Relaxed structures: Zn2AsBr

In Zn2AsBr, a fraction x of the Br atoms was replaced by I. Every composition used one cell of 8 atoms with 2 of these sites, and the atoms and the lattice relaxed.

Zn2AsBr (I-42d), relaxed in rev-vdW-DF2 (VASP):
{"group": "I-42d", "cell": {"a": 5.833, "c": 11.942}, "sites": [["As", "4a", 0, 0, 0], ["Br", "4b", 0, 0, 0.5], ["Zn", "8d", 0.1969, 0.75, 0.125]]}

Zn2AsBr (I-42d), relaxed in r2SCAN+D3(BJ) (our DFT code):
{"group": "I-42d", "cell": {"a": 5.755, "c": 11.797}, "sites": [["As", "4a", 0, 0, 0], ["Br", "4b", 0, 0, 0.5], ["Zn", "8d", 0.1972, 0.75, 0.125]]}

Zn2AsBr (I-42d), relaxed in vdW-DF-C09 (SIESTA):
{"group": "I-42d", "cell": {"a": 5.82, "c": 11.906}, "sites": [["As", "4a", 0, 0, 0], ["Br", "4b", 0, 0, 0.5], ["Zn", "8d", 0.1989, 0.75, 0.125]]}

Zn4As2IBr (I-4), relaxed in PBEsol (our DFT code):
{"group": "I-4", "cell": {"a": 5.872, "c": 11.832}, "sites": [["As", "2a", 0, 0, 0], ["As", "2c", 0, 0.5, 0.25], ["Br", "2b", 0, 0, 0.5], ["I", "2d", 0, 0.5, 0.75], ["Zn", "8g", 0.1897, 0.7441, 0.1226]]}

Zn4As2IBr (I-4), relaxed in rev-vdW-DF2 (VASP):
{"group": "I-4", "cell": {"a": 5.958, "c": 11.972}, "sites": [["As", "2a", 0, 0, 0], ["As", "2c", 0, 0.5, 0.25], ["Br", "2b", 0, 0, 0.5], ["I", "2d", 0, 0.5, 0.75], ["Zn", "8g", 0.1869, 0.7443, 0.1226]]}

Zn4As2IBr (I-4), relaxed in r2SCAN+D3(BJ) (our DFT code):
{"group": "I-4", "cell": {"a": 5.883, "c": 11.833}, "sites": [["As", "2a", 0, 0, 0], ["As", "2c", 0, 0.5, 0.25], ["Br", "2b", 0, 0, 0.5], ["I", "2d", 0, 0.5, 0.75], ["Zn", "8g", 0.1869, 0.7442, 0.1226]]}

Zn4As2IBr (I-4), relaxed in vdW-DF-C09 (SIESTA):
{"group": "I-4", "cell": {"a": 5.953, "c": 11.941}, "sites": [["As", "2a", 0, 0, 0], ["As", "2c", 0, 0.5, 0.25], ["Br", "2b", 0, 0, 0.5], ["I", "2d", 0, 0.5, 0.75], ["Zn", "8g", 0.1876, 0.7428, 0.122]]}

Zn2AsI (I-42d), relaxed in PBEsol (our DFT code):
{"group": "I-42d", "cell": {"a": 5.973, "c": 11.912}, "sites": [["As", "4a", 0, 0, 0], ["I", "4b", 0, 0, 0.5], ["Zn", "8d", 0.1803, 0.75, 0.125]]}

Zn2AsI (I-42d), relaxed in r2SCAN+D3(BJ) (our DFT code):
{"group": "I-42d", "cell": {"a": 5.99, "c": 11.915}, "sites": [["As", "4a", 0, 0, 0], ["I", "4b", 0, 0, 0.5], ["Zn", "8d", 0.177, 0.75, 0.125]]}

Zn2AsI (I-42d), relaxed in vdW-DF-C09 (SIESTA):
{"group": "I-42d", "cell": {"a": 6.071, "c": 11.988}, "sites": [["As", "4a", 0, 0, 0], ["I", "4b", 0, 0, 0.5], ["Zn", "8d", 0.1768, 0.75, 0.125]]}
